Relaxed structures: BiSbO4

One point defect at a time was put into BiSbO4: Bi-on-Sb antisite; Sb-on-Bi antisite. The perfect cell has 36 atoms. Its lattice was held, and the atoms relaxed.

A neutral Bi-on-Sb antisite in BiSbO4 (C2/c), 36-atom cell, relaxed in PBE (VASP):
{"group": "P-1", "cell": {"a": 7.522, "b": 7.67, "c": 9.548, "alpha": 89.14, "beta": 67.4, "gamma": 78.57}, "sites": [["Bi", "1c", 0, 0.5, 0], ["Bi", "2i", 0.0712, 0.3342, 0.3416], ["Bi", "2i", 0.2579, 0.9923, 0.9954], ["Bi", "2i", 0.4154, 0.672, 0.6654], ["O", "2i", 0.0464, 0.2452, 0.8874], ["O", "2i", 0.0693, 0.3849, 0.5819], ["O", "2i", 0.0837, 0.9285, 0.298], ["O", "2i", 0.1255, 0.6167, 0.7951], ["O", "2i", 0.2196, 0.7191, 0.5231], ["O", "2i", 0.2565, 0.3979, 0.0462], ["O", "2i", 0.2652, 0.9441, 0.7505], ["O", "2i", 0.2867, 0.074, 0.4437], ["O", "2i", 0.3853, 0.5961, 0.2198], ["O", "2i", 0.3966, 0.7152, 0.9136], ["O", "2i", 0.4146, 0.255, 0.6305], ["O", "2i", 0.4522, 0.9504, 0.1388], ["Sb", "1e", 0.5, 0.5, 0], ["Sb", "2i", 0.1664, 0.1627, 0.6648], ["Sb", "2i", 0.3364, 0.8345, 0.331]]}

A neutral Sb-on-Bi antisite in BiSbO4 (C2/c), 36-atom cell, relaxed in PBE (VASP):
36
Lattice="1.3992 -4.971 -5.4692 -4.6792 2.4855 -5.5462 7.4775 2.4855 -5.3923" pbc="T T T"
O 5.467 0.086 -12.548
Bi 3.184 -1.319 -12.325
Bi 3.163 3.68 -12.348
O 0.807 0.097 -12.066
O 4.025 2.047 -11.155
Sb -0.249 -1.246 -10.973
Sb 5.828 1.244 -10.899
O 1.584 -2.039 -10.708
O 1.584 2.957 -10.745
O -1.309 -2.593 -9.886
O 4.766 -0.114 -9.821
Bi 2.441 1.312 -9.599
O 0.131 -0.118 -9.334
O 6.195 -2.596 -9.24
O -2.742 0.431 -8.486
O 3.305 -2.02 -8.416
O 3.328 2.919 -8.395
Sb -0.932 1.236 -8.253
Sb 5.137 -1.237 -8.166
O 0.888 -2.903 -8.046
O 0.888 2.011 -7.993
O 6.95 -0.452 -7.931
O 4.07 0.11 -7.083
O -1.976 2.563 -7.13
Bi 1.708 -1.275 -6.769
O -0.572 0.066 -6.621
O 5.496 2.598 -6.511
O 2.612 -2.954 -5.677
O 2.609 2.046 -5.61
Sb 4.437 1.236 -5.421
O 0.155 -2.071 -5.283
O 3.415 -0.139 -4.36
Bi 1.054 -3.683 -4.1
Sb 1.038 1.496 -4.073
O -1.3 -0.125 -3.853
Sb -2.33 1.234 -2.778
